Trigonal WTi2SiC4 from first principles

The starting structure is that of SiC (P6_3mc), with 1/2 of the Si replaced by Ti and 1/4 of the Si replaced by W in one ordered arrangement.

r2SCAN: meta-GGA DFT (VASP), gave the structure
HSE06: hybrid DFT (VASP), at the r2SCAN geometry
PBEsol: plane-wave DFT (GPAW), relaxed for itself

Computing times, on virtual CPUs of a shared Intel Xeon server
Method | k-points | One run
r2SCAN (VASP) | 13×13×3 | not given
r2SCAN (GPAW) | 13×13×3 | 2.1 min on 8 CPUs
PBEsol (GPAW) | 13×13×3 | 2.6 min on 2 CPUs
MS1 (VASP) | 13×13×3 | not given
SCAN (VASP) | 13×13×3 | not given
HSE06 (VASP) | 14×14×4 | not given
HSE12s (VASP) | 7×7×2 | not given
RPA@r2SCAN (VASP) | n/a | not given
One run is the wall time to compute the 8-atom cell from scratch, at fixed geometry with those k-points, plus any analysis of its bands, orbitals and charges, which differs between methods. HSE06 (VASP) takes its exact exchange from every second k-point along each axis. The RPA's time for a cell covers about twenty starts of its program, on the primitive cell and several k-meshes, which count as one run.

The formation energy's elemental references include diamond-cubic C. HSE06 tends to make a metal's bands too wide and its moments too large, so a GGA is often nearer to measurement. The density of states is a broadened average over interpolated bands, and can be 20% or more from the value at the Fermi level itself.

Formation energy (eV/atom): r2SCAN gives −0.082, PBEsol gives 0.073
Volume per atom (Å³): r2SCAN gives 12.36, PBEsol gives 12.19
Density of states at E_F (states/eV per atom): r2SCAN gives 0.30, HSE06 gives 0.23, PBEsol gives 0.33

It has no band gap in r2SCAN, and the states at the Fermi level are mainly W d and Ti d. It has none in HSE06 either.

At 0 K, the machine-learned potential PET-OMat-S finds no imaginary vibration in a supercell of 32 atoms. The RPA's numerical error is about 5 meV per atom in a crystal with a clear gap and 15 in one without, or at times three times that, so it doesn't resolve smaller differences. In RPA@r2SCAN (VASP), at the r2SCAN geometry, this crystal's formation energy from the elements is 0.072 eV/atom.

data_WTi2SiC4
_symmetry_space_group_name_H-M 'P3m1'
_symmetry_Int_Tables_number 156
_cell_length_a 3.244
_cell_length_b 3.244
_cell_length_c 10.857
_cell_angle_alpha 90
_cell_angle_beta 90
_cell_angle_gamma 120
loop_
_atom_site_label
_atom_site_fract_x
_atom_site_fract_y
_atom_site_fract_z
C1 0 0 0.7622
C2 0.6667 0.3333 0.2479
C3 0.3333 0.6667 0.5058
C4 0.3333 0.6667 0.9868
Si1 0 0 0.9329
Ti1 0.6667 0.3333 0.4406
Ti2 0.3333 0.6667 0.6953
W1 0.3333 0.6667 0.1805